Ni4AuCuSn2 (R-3m)

The starting structure is that of Ni2CuSn (Fm-3m), with 1/2 of the Cu replaced by Au in one ordered arrangement.

Method
We optimised the atoms and lattice with plane-wave LDA in VASP, keeping the symmetry. For comparison we relaxed it with the machine-learned potential PET-OMat-S.

Computing times, on virtual CPUs of a shared server
Method | k-points | One run
LDA (VASP) | 11×11×11 | 2.4 min on 4 CPUs
PET-OMat-S | n/a | under 1 s on 1 CPU
One run is the wall time to compute the 8-atom cell from scratch, at fixed geometry with those k-points, plus any analysis of its bands, orbitals and charges, which differs between methods.

The density of states is a broadened average over interpolated bands, and can be 20% or more from the value at the Fermi level itself. The properties listed below are for a state with no moment on Ni. The k-mesh alone can make changes of about 3% in the density of states, so its trend here is hardly resolved.

Structure
data_Ni4AuCuSn2
_symmetry_space_group_name_H-M 'R-3m'
_symmetry_Int_Tables_number 166
_cell_length_a 4.194
_cell_length_b 4.194
_cell_length_c 20.757
_cell_angle_alpha 90
_cell_angle_beta 90
_cell_angle_gamma 120
loop_
_atom_site_label
_atom_site_fract_x
_atom_site_fract_y
_atom_site_fract_z
Ni1 0 0 0.3807
Ni2 0 0 0.1279
Cu1 0 0 0.5
Sn1 0 0 0.2487
Au1 0 0 0

Properties
Property | Method and value
Formation energy (eV/atom) | LDA gives −0.172, PET-OMat-S gives −0.122
Volume per atom (Å³) | LDA gives 13.17, PET-OMat-S gives 14.08
Density of states at E_F (states/eV per atom) | LDA gives 0.48

It has no band gap in LDA, and the states at the Fermi level are mainly Ni d.

Stability
At 0 K, PET-OMat-S finds almost no stiffness against one strain.